Relaxed structures: WMoSe3Te

In WMoSe3Te, one W atom in 4 was replaced by Fe or Bi. All runs used one cell of 24 atoms, in which the atoms and the lattice relaxed.

Fe substituting for W in WMoSe3Te (P3m1), 1 in 4, spin-polarized, relaxed in rev-vdW-DF2 (VASP):
{"group": "P3m1", "cell": {"a": 6.728, "c": 13.216}, "sites": [["Fe", "1a", 0, 0, 0.7585], ["Mo", "1b", "1/3", "2/3", 0.2449], ["Mo", "3d", 0.3333, 0.1667, 0.2456], ["Se", "1a", 0, 0, 0.1203], ["Se", "1a", 0, 0, 0.3708], ["Se", "1b", "1/3", "2/3", 0.8902], ["Se", "3d", 0.0003, 0.5002, 0.3707], ["Se", "3d", 0.32, 0.16, 0.8797], ["Se", "3d", 0.5005, 0.0009, 0.1199], ["Te", "1b", "1/3", "2/3", 0.6171], ["Te", "3d", 0.33, 0.165, 0.6202], ["W", "3d", 0.0061, 0.5031, 0.7632]]}

Bi substituting for W in WMoSe3Te (P3m1), 1 in 4, relaxed in rev-vdW-DF2 (VASP):
{"group": "P3m1", "cell": {"a": 6.819, "c": 13.49}, "sites": [["Bi", "1a", 0, 0, 0.7763], ["Mo", "1b", "1/3", "2/3", 0.2457], ["Mo", "3d", 0.3336, 0.1668, 0.2451], ["Se", "1a", 0, 0, 0.1232], ["Se", "1a", 0, 0, 0.3666], ["Se", "1b", "1/3", "2/3", 0.8737], ["Se", "3d", 0.0003, 0.5001, 0.3671], ["Se", "3d", 0.0012, 0.5006, 0.1236], ["Se", "3d", 0.3743, 0.1872, 0.8954], ["Te", "1b", "1/3", "2/3", 0.6255], ["Te", "3d", 0.3534, 0.1767, 0.6054], ["W", "3d", 0.5076, 0.0151, 0.7597]]}
